Relaxed structures: CeNiSi

In CeNiSi, every Ni atom was replaced by Pd or Pt. Each began in the structure of CeNiSi, and the atoms and the lattice relaxed within its symmetry.

CeNiSi (P63/mmc), relaxed in r2SCAN (VASP):
{"group": "P6_3/mmc", "cell": {"a": 4.082, "c": 7.725}, "sites": [["Ce", "2a", 0, 0, 0], ["Ni", "2c", "1/3", "2/3", 0.25], ["Si", "2d", "1/3", "2/3", 0.75]]}

CeNiSi (P63/mmc), relaxed in vdW-DF2 (VASP):
{"group": "P6_3/mmc", "cell": {"a": 4.191, "c": 8.012}, "sites": [["Ce", "2a", 0, 0, 0], ["Ni", "2c", "1/3", "2/3", 0.25], ["Si", "2d", "1/3", "2/3", 0.75]]}

CeNiSi (P63/mmc), relaxed in r2SCAN+rVV10 (VASP):
{"group": "P6_3/mmc", "cell": {"a": 4.078, "c": 7.676}, "sites": [["Ce", "2a", 0, 0, 0], ["Ni", "2c", "1/3", "2/3", 0.25], ["Si", "2d", "1/3", "2/3", 0.75]]}

CePdSi (P63/mmc), relaxed in PBEsol (VASP):
{"group": "P6_3/mmc", "cell": {"a": 4.252, "c": 7.597}, "sites": [["Ce", "2a", 0, 0, 0], ["Pd", "2c", "1/3", "2/3", 0.25], ["Si", "2d", "1/3", "2/3", 0.75]]}

CePtSi (P63/mmc), relaxed in PBEsol (VASP):
{"group": "P6_3/mmc", "cell": {"a": 4.222, "c": 7.717}, "sites": [["Ce", "2a", 0, 0, 0], ["Pt", "2c", "1/3", "2/3", 0.25], ["Si", "2d", "1/3", "2/3", 0.75]]}

CePtSi (P63/mmc), relaxed in vdW-DF2 (VASP):
{"group": "P6_3/mmc", "cell": {"a": 4.363, "c": 8.2}, "sites": [["Ce", "2a", 0, 0, 0], ["Pt", "2c", "1/3", "2/3", 0.25], ["Si", "2d", "1/3", "2/3", 0.75]]}

CePtSi (P63/mmc), relaxed in r2SCAN+rVV10 (VASP):
{"group": "P6_3/mmc", "cell": {"a": 4.232, "c": 7.868}, "sites": [["Ce", "2a", 0, 0, 0], ["Pt", "2c", "1/3", "2/3", 0.25], ["Si", "2d", "1/3", "2/3", 0.75]]}

CePtSi (P63/mmc), relaxed in SCAN0 (VASP):
{"group": "P6_3/mmc", "cell": {"a": 4.189, "c": 7.729}, "sites": [["Ce", "2a", 0, 0, 0], ["Pt", "2c", "1/3", "2/3", 0.25], ["Si", "2d", "1/3", "2/3", 0.75]]}

CePtSi (P63/mmc), held on the lattice of CeNiSi, relaxed in r2SCAN (VASP):
{"group": "P6_3/mmc", "cell": {"a": 4.082, "c": 7.725}, "sites": [["Ce", "2a", 0, 0, 0], ["Pt", "2c", "1/3", "2/3", 0.25], ["Si", "2d", "1/3", "2/3", 0.75]]}

CePtSi (P63/mmc), held on the lattice of CeNiSi, relaxed in PBEsol (VASP):
{"group": "P6_3/mmc", "cell": {"a": 4.066, "c": 7.557}, "sites": [["Ce", "2a", 0, 0, 0], ["Pt", "2c", "1/3", "2/3", 0.25], ["Si", "2d", "1/3", "2/3", 0.75]]}
